Cubic MgAgZnSi from first principles

MgAgZnSi was modelled from MgAgHgSn (F-43m; itself made from Mg2IrAg by substitution) by replacing Hg by Zn, then replacing Sn by Si.

How was it computed?
GPAW relaxed the cell in PBEsol, with GPAW's PBE PAW data sets, plane waves to 550 eV, Gaussian smearing of 0.1 eV. A copy was also relaxed with the machine-learned potential SevenNet-l3i5.

Computing times, on virtual CPUs of a shared server
Method | k-points | One run
PBEsol (GPAW) | 9×9×9 | 27 s on 2 CPUs
SevenNet-l3i5 | n/a | under 1 s on 1 CPU
One run is the wall time to compute the 4-atom cell from scratch, at fixed geometry with those k-points, plus any analysis of its bands, orbitals and charges, which differs between methods.

A machine-learned potential finds that this structure, once disturbed, distorts and gains at least 102 meV per atom. The density of states is a broadened average over interpolated bands, and can be 20% or more from the value at the Fermi level itself. The Fermi velocity is from interpolated bands, which at times puts it 10 to 20% too low.

Where are the atoms?
The crystal is cubic (F-43m). Its primitive cell in extended XYZ format, in Å:
4
Lattice="0 3.2029 3.2029 3.2029 0 3.2029 3.2029 3.2029 0" pbc="T T T"
Mg 4.804 4.804 4.804
Ag 3.203 3.203 3.203
Si 1.601 1.601 1.601
Zn 0 0 0

What does the calculation predict?
Property | PBEsol | SevenNet-l3i5
Formation energy (eV/atom) | 0.129 | 0.086
Volume per atom (Å³) | 16.43 | 16.91
Density of states at E_F (states/eV per atom) | 0.46 | n/a
Mean Fermi velocity (10⁵ m/s) | 9.3 | n/a

It has no band gap in PBEsol.

What is known of its stability?
At 0 K, SevenNet-l3i5 finds it unstable against strain. In PBEsol it is unstable against its elements.